Relaxed structures: CaNi2O4

Biaxial strain was applied to CaNi2O4 in the (001) plane. Positive strain is tensile. Indices refer to the conventional cell of the ordered crystal (I41/a). The atoms and the rest of the lattice relaxed, so that the only stress is the imposed one.

CaNi2O4 (I41/a), spin-polarized, relaxed in PBEsol (Quantum ESPRESSO):
{"group": "I4_1/a", "origin": 2, "cell": {"a": 5.607, "c": 9.452}, "sites": [["Ca", "4b", 0, 0.25, 0.625], ["Ni", "8c", 0, 0, 0], ["O", "16f", 0.144, 0.0245, 0.8273]]}

CaNi2O4 (I41/a), +1.2% biaxial strain in the (001) plane, spin-polarized, relaxed in PBEsol (Quantum ESPRESSO):
{"group": "I4_1/a", "origin": 2, "cell": {"a": 5.675, "c": 9.391}, "sites": [["Ca", "4b", 0, 0.25, 0.625], ["Ni", "8c", 0, 0, 0], ["O", "16f", 0.1447, 0.0223, 0.8269]]}

CaNi2O4 (I41/a), +2.4% biaxial strain in the (001) plane, spin-polarized, relaxed in PBEsol (Quantum ESPRESSO):
{"group": "I4_1/a", "origin": 2, "cell": {"a": 5.742, "c": 9.328}, "sites": [["Ca", "4b", 0, 0.25, 0.625], ["Ni", "8c", 0, 0, 0], ["O", "16f", 0.1446, 0.02, 0.8261]]}

CaNi2O4 (I41/a), +3.6% biaxial strain in the (001) plane, spin-polarized, relaxed in PBEsol (Quantum ESPRESSO):
{"group": "I4_1/a", "origin": 2, "cell": {"a": 5.81, "c": 9.264}, "sites": [["Ca", "4b", 0, 0.25, 0.625], ["Ni", "8c", 0, 0, 0], ["O", "16f", 0.1437, 0.0176, 0.825]]}

CaNi2O4 (I41/a), +3.6% biaxial strain in the (001) plane, spin-polarized, relaxed in SCAN (VASP):
{"group": "I4_1/a", "origin": 2, "cell": {"a": 5.811, "c": 9.293}, "sites": [["Ca", "4b", 0, 0.25, 0.625], ["Ni", "8c", 0, 0, 0], ["O", "16f", 0.1394, 0.0177, 0.8234]]}

CaNi2O4 (I41/a), +3.6% biaxial strain in the (001) plane, other dimensions held, spin-polarized, relaxed in PBEsol (Quantum ESPRESSO):
{"group": "I4_1/a", "origin": 2, "cell": {"a": 5.81, "c": 9.452}, "sites": [["Ca", "4b", 0, 0.25, 0.625], ["Ni", "8c", 0, 0, 0], ["O", "16f", 0.1474, 0.0168, 0.8281]]}
